Crystal record: Pb2Ti4O9ClF (Cm)

Pb2Ti4O9ClF was derived from Pb2Ti4O9F2 (C2/m) by replacing 50% of the F by Cl in an ordered pattern.

How was it computed?
The geometry is from r2SCAN (VASP, 520 eV cutoff) under symmetry constraints. Single-point runs followed with the hybrid HSEsol (VASP). Values from PBEsol (GPAW) follow a separate relaxation.

Computing times, on virtual CPUs of a shared Intel Xeon server
Method | k-points | One run
r2SCAN (VASP) | 5×5×5 | not given
r2SCAN (GPAW) | 5×5×5 | 49 min on 8 CPUs
PBEsol (GPAW) | 5×5×5 | 8.6 min on 8 CPUs
TASK (GPAW) | 5×5×5 | 30 min on 8 CPUs
HSEsol (VASP) | 3×3×3 | not given
One run is the wall time to compute the 17-atom cell from scratch, at fixed geometry with those k-points, plus any analysis of its bands, orbitals and charges, which differs between methods.

Spin-orbit coupling is left out of the properties listed below, though the crystal holds Pb.

What does the calculation predict?
Property | r2SCAN | HSEsol | PBEsol
Band gap (eV) | 2.57 | 3.47 | 2.19
Formation energy (eV/atom) | −2.856 | n/a | −2.615
Volume per atom (Å³) | 13.65 | n/a | 13.47

In r2SCAN the gap is indirect; the conduction edge is mainly Ti d.

What is known of its stability?
At 0 K, the machine-learned potential SevenNet-0 finds no imaginary vibration in a supercell of 34 atoms.

Where are the atoms?
The crystal is monoclinic (Cm). Its primitive cell in extended XYZ format, in Å:
17
Lattice="0 0 -3.786 -5.3066 -5.7709 1.893 -5.3937 5.6872 1.893" pbc="T T T"
O -2.148 0.762 0
O -8.618 -0.393 0
O -3.829 0.75 -1.893
O -7.03 -0.942 1.893
O -5.285 -5.209 0
O -4.718 -1.484 0
O -5.811 0.781 0
O -6.891 -2.931 0
O -4.408 3.54 0
Cl -2.122 -1.695 -1.893
F -8.313 1.599 1.893
Ti -1.773 1.079 -1.893
Ti -9.086 -0.614 1.893
Ti -6.71 -1.018 0
Ti -4.058 0.191 0
Pb -5.773 2.525 1.893
Pb -4.337 -3.382 -1.893